Relaxed structures: MgTa2O6

In MgTa2O6, one Mg atom in 4 was replaced by Fe, Te or Pb. All runs used one cell of 36 atoms, in which the atoms and the lattice relaxed.

MgTa2O6 (P42/mnm), relaxed in r2SCAN+rVV10:
{"group": "P4_2/mnm", "cell": {"a": 4.71, "c": 9.177}, "sites": [["Mg", "2a", 0, 0, 0], ["O", "4f", 0.1901, 0.8099, 0.5], ["O", "8j", 0.2021, 0.7979, 0.1752], ["Ta", "4e", 0, 0, 0.3323]]}

MgTa2O6 (P42/mnm), relaxed in B3LYP:
{"group": "P4_2/mnm", "cell": {"a": 4.758, "c": 9.244}, "sites": [["Mg", "2a", 0, 0, 0], ["O", "4f", 0.1881, 0.8119, 0.5], ["O", "8j", 0.2024, 0.7976, 0.1763], ["Ta", "4e", 0, 0, 0.3318]]}

Fe substituting for Mg in MgTa2O6 (P42/mnm), 1 in 4, spin-polarized, relaxed in r2SCAN:
{"group": "Immm", "cell": {"a": 6.679, "b": 6.712, "c": 18.367}, "sites": [["Fe", "2a", 0, 0, 0], ["Mg", "2c", 0, 0, 0.5], ["Mg", "4j", 0, 0.5, 0.2495], ["O", "4e", 0.1912, 0.5, 0.5], ["O", "4f", 0.1896, 0.5, 0], ["O", "8l", 0, 0.1887, 0.2502], ["O", "8l", 0, 0.2033, 0.4122], ["O", "8l", 0, 0.2056, 0.0893], ["O", "8m", 0.202, 0.5, 0.3378], ["O", "8m", 0.2027, 0.5, 0.1622], ["Ta", "4i", 0, 0, 0.1657], ["Ta", "4i", 0, 0, 0.3337], ["Ta", "4j", 0, 0.5, 0.0838], ["Ta", "4j", 0, 0.5, 0.4153]]}

Fe substituting for Mg in MgTa2O6 (P42/mnm), 1 in 4, spin-polarized, relaxed in PBEsol:
{"group": "Immm", "cell": {"a": 6.68, "b": 6.719, "c": 18.29}, "sites": [["Fe", "2a", 0, 0, 0], ["Mg", "2c", 0, 0, 0.5], ["Mg", "4j", 0, 0.5, 0.2495], ["O", "4e", 0.1927, 0.5, 0.5], ["O", "4f", 0.1903, 0.5, 0], ["O", "8l", 0, 0.1888, 0.2497], ["O", "8l", 0, 0.2037, 0.4119], ["O", "8l", 0, 0.2054, 0.088], ["O", "8m", 0.2025, 0.5, 0.3379], ["O", "8m", 0.2028, 0.5, 0.1621], ["Ta", "4i", 0, 0, 0.1648], ["Ta", "4i", 0, 0, 0.3333], ["Ta", "4j", 0, 0.5, 0.0836], ["Ta", "4j", 0, 0.5, 0.4154]]}

Fe substituting for Mg in MgTa2O6 (P42/mnm), 1 in 4, spin-polarized, relaxed in r2SCAN+rVV10:
{"group": "Immm", "cell": {"a": 6.659, "b": 6.692, "c": 18.338}, "sites": [["Fe", "2a", 0, 0, 0], ["Mg", "2c", 0, 0, 0.5], ["Mg", "4j", 0, 0.5, 0.2495], ["O", "4e", 0.1919, 0.5, 0.5], ["O", "4f", 0.1903, 0.5, 0], ["O", "8l", 0, 0.1895, 0.2502], ["O", "8l", 0, 0.2031, 0.4125], ["O", "8l", 0, 0.2054, 0.0891], ["O", "8m", 0.2018, 0.5, 0.3376], ["O", "8m", 0.2025, 0.5, 0.1625], ["Ta", "4i", 0, 0, 0.1657], ["Ta", "4i", 0, 0, 0.3337], ["Ta", "4j", 0, 0.5, 0.0837], ["Ta", "4j", 0, 0.5, 0.4154]]}

Fe substituting for Mg in MgTa2O6 (P42/mnm), 1 in 4, spin-polarized, relaxed in B3LYP:
{"group": "Immm", "cell": {"a": 6.73, "b": 6.76, "c": 18.503}, "sites": [["Fe", "2a", 0, 0, 0], ["Mg", "2c", 0, 0, 0.5], ["Mg", "4j", 0, 0.5, 0.2495], ["O", "4e", 0.1887, 0.5, 0.5], ["O", "4f", 0.1879, 0.5, 0], ["O", "8l", 0, 0.1873, 0.2504], ["O", "8l", 0, 0.2031, 0.4119], ["O", "8l", 0, 0.2059, 0.0906], ["O", "8m", 0.202, 0.5, 0.3382], ["O", "8m", 0.2029, 0.5, 0.1619], ["Ta", "4i", 0, 0, 0.1661], ["Ta", "4i", 0, 0, 0.3342], ["Ta", "4j", 0, 0.5, 0.0841], ["Ta", "4j", 0, 0.5, 0.4151]]}

Fe substituting for Mg in MgTa2O6 (P42/mnm), 1 in 4, spin-polarized, relaxed in HSE06:
{"group": "Immm", "cell": {"a": 6.68, "b": 6.709, "c": 18.376}, "sites": [["Fe", "2a", 0, 0, 0], ["Mg", "2c", 0, 0, 0.5], ["Mg", "4j", 0, 0.5, 0.2495], ["O", "4e", 0.1889, 0.5, 0.5], ["O", "4f", 0.1882, 0.5, 0], ["O", "8l", 0, 0.1876, 0.2503], ["O", "8l", 0, 0.2032, 0.412], ["O", "8l", 0, 0.2059, 0.0903], ["O", "8m", 0.2021, 0.5, 0.3381], ["O", "8m", 0.203, 0.5, 0.162], ["Ta", "4i", 0, 0, 0.1661], ["Ta", "4i", 0, 0, 0.334], ["Ta", "4j", 0, 0.5, 0.0839], ["Ta", "4j", 0, 0.5, 0.4153]]}

Te substituting for Mg in MgTa2O6 (P42/mnm), 1 in 4, spin-polarized, relaxed in r2SCAN:
{"group": "Immm", "cell": {"a": 6.719, "b": 6.736, "c": 18.801}, "sites": [["Mg", "2c", 0, 0, 0.5], ["Mg", "4j", 0, 0.5, 0.2482], ["O", "4e", 0.182, 0.5, 0.5], ["O", "4f", 0.1852, 0.5, 0], ["O", "8l", 0, 0.1892, 0.2543], ["O", "8l", 0, 0.2027, 0.4134], ["O", "8l", 0, 0.2082, 0.1006], ["O", "8m", 0.201, 0.5, 0.3375], ["O", "8m", 0.2042, 0.5, 0.1616], ["Ta", "4i", 0, 0, 0.1748], ["Ta", "4i", 0, 0, 0.3381], ["Ta", "4j", 0, 0.5, 0.0851], ["Ta", "4j", 0, 0.5, 0.4116], ["Te", "2a", 0, 0, 0]]}

Te substituting for Mg in MgTa2O6 (P42/mnm), 1 in 4, spin-polarized, relaxed in PBEsol:
{"group": "Immm", "cell": {"a": 6.721, "b": 6.736, "c": 18.738}, "sites": [["Mg", "2c", 0, 0, 0.5], ["Mg", "4j", 0, 0.5, 0.2481], ["O", "4e", 0.1824, 0.5, 0.5], ["O", "4f", 0.1857, 0.5, 0], ["O", "8l", 0, 0.1895, 0.2541], ["O", "8l", 0, 0.2029, 0.4133], ["O", "8l", 0, 0.2071, 0.0994], ["O", "8m", 0.2018, 0.5, 0.3377], ["O", "8m", 0.2041, 0.5, 0.1612], ["Ta", "4i", 0, 0, 0.1747], ["Ta", "4i", 0, 0, 0.3381], ["Ta", "4j", 0, 0.5, 0.0848], ["Ta", "4j", 0, 0.5, 0.4118], ["Te", "2a", 0, 0, 0]]}

Te substituting for Mg in MgTa2O6 (P42/mnm), 1 in 4, spin-polarized, relaxed in r2SCAN+rVV10:
{"group": "Immm", "cell": {"a": 6.7, "b": 6.712, "c": 18.771}, "sites": [["Mg", "2c", 0, 0, 0.5], ["Mg", "4j", 0, 0.5, 0.2482], ["O", "4e", 0.1823, 0.5, 0.5], ["O", "4f", 0.1859, 0.5, 0], ["O", "8l", 0, 0.1901, 0.2544], ["O", "8l", 0, 0.2024, 0.4138], ["O", "8l", 0, 0.2072, 0.1002], ["O", "8m", 0.201, 0.5, 0.3373], ["O", "8m", 0.2038, 0.5, 0.1618], ["Ta", "4i", 0, 0, 0.175], ["Ta", "4i", 0, 0, 0.3381], ["Ta", "4j", 0, 0.5, 0.085], ["Ta", "4j", 0, 0.5, 0.4117], ["Te", "2a", 0, 0, 0]]}

Pb substituting for Mg in MgTa2O6 (P42/mnm), 1 in 4, relaxed in r2SCAN:
{"group": "Immm", "cell": {"a": 6.755, "b": 6.816, "c": 18.722}, "sites": [["Mg", "2c", 0, 0, 0.5], ["Mg", "4j", 0, 0.5, 0.2503], ["O", "4g", 0, 0.3301, 0], ["O", "4h", 0, 0.3176, 0.5], ["O", "8l", 0, 0.2928, 0.3384], ["O", "8l", 0, 0.2957, 0.1615], ["O", "8m", 0.1887, 0, 0.2546], ["O", "8m", 0.2027, 0, 0.4133], ["O", "8m", 0.2148, 0, 0.1031], ["Pb", "2a", 0, 0, 0], ["Ta", "4i", 0, 0, 0.1739], ["Ta", "4i", 0, 0, 0.3377], ["Ta", "4j", 0, 0.5, 0.0861], ["Ta", "4j", 0, 0.5, 0.414]]}

Pb substituting for Mg in MgTa2O6 (P42/mnm), 1 in 4, relaxed in PBEsol:
{"group": "Immm", "cell": {"a": 6.757, "b": 6.815, "c": 18.681}, "sites": [["Mg", "2c", 0, 0, 0.5], ["Mg", "4j", 0, 0.5, 0.2505], ["O", "4g", 0, 0.3297, 0], ["O", "4h", 0, 0.3173, 0.5], ["O", "8l", 0, 0.2927, 0.3387], ["O", "8l", 0, 0.2952, 0.1614], ["O", "8m", 0.189, 0, 0.2547], ["O", "8m", 0.2031, 0, 0.4133], ["O", "8m", 0.2147, 0, 0.103], ["Pb", "2a", 0, 0, 0], ["Ta", "4i", 0, 0, 0.1739], ["Ta", "4i", 0, 0, 0.3377], ["Ta", "4j", 0, 0.5, 0.0861], ["Ta", "4j", 0, 0.5, 0.4143]]}

Pb substituting for Mg in MgTa2O6 (P42/mnm), 1 in 4, relaxed in r2SCAN+rVV10:
{"group": "Immm", "cell": {"a": 6.733, "b": 6.794, "c": 18.693}, "sites": [["Mg", "2c", 0, 0, 0.5], ["Mg", "4j", 0, 0.5, 0.2503], ["O", "4g", 0, 0.3297, 0], ["O", "4h", 0, 0.3168, 0.5], ["O", "8l", 0, 0.2931, 0.3381], ["O", "8l", 0, 0.2958, 0.1618], ["O", "8m", 0.1895, 0, 0.2548], ["O", "8m", 0.2025, 0, 0.4136], ["O", "8m", 0.2145, 0, 0.1029], ["Pb", "2a", 0, 0, 0], ["Ta", "4i", 0, 0, 0.174], ["Ta", "4i", 0, 0, 0.3377], ["Ta", "4j", 0, 0.5, 0.0861], ["Ta", "4j", 0, 0.5, 0.4141]]}

Pb substituting for Mg in MgTa2O6 (P42/mnm), 1 in 4, relaxed in B3LYP:
{"group": "Immm", "cell": {"a": 6.806, "b": 6.869, "c": 18.836}, "sites": [["Mg", "2c", 0, 0, 0.5], ["Mg", "4j", 0, 0.5, 0.2502], ["O", "4g", 0, 0.3313, 0], ["O", "4h", 0, 0.3193, 0.5], ["O", "8l", 0, 0.2926, 0.3388], ["O", "8l", 0, 0.296, 0.1611], ["O", "8m", 0.187, 0, 0.2545], ["O", "8m", 0.2027, 0, 0.4129], ["O", "8m", 0.215, 0, 0.1034], ["Pb", "2a", 0, 0, 0], ["Ta", "4i", 0, 0, 0.1735], ["Ta", "4i", 0, 0, 0.3378], ["Ta", "4j", 0, 0.5, 0.0862], ["Ta", "4j", 0, 0.5, 0.4137]]}

Pb substituting for Mg in MgTa2O6 (P42/mnm), 1 in 4, relaxed in HSE06:
{"group": "Immm", "cell": {"a": 6.754, "b": 6.815, "c": 18.703}, "sites": [["Mg", "2c", 0, 0, 0.5], ["Mg", "4j", 0, 0.5, 0.2503], ["O", "4g", 0, 0.3307, 0], ["O", "4h", 0, 0.3188, 0.5], ["O", "8l", 0, 0.2926, 0.3387], ["O", "8l", 0, 0.2956, 0.1611], ["O", "8m", 0.1874, 0, 0.2546], ["O", "8m", 0.2029, 0, 0.413], ["O", "8m", 0.215, 0, 0.1033], ["Pb", "2a", 0, 0, 0], ["Ta", "4i", 0, 0, 0.1736], ["Ta", "4i", 0, 0, 0.3377], ["Ta", "4j", 0, 0.5, 0.0861], ["Ta", "4j", 0, 0.5, 0.4139]]}
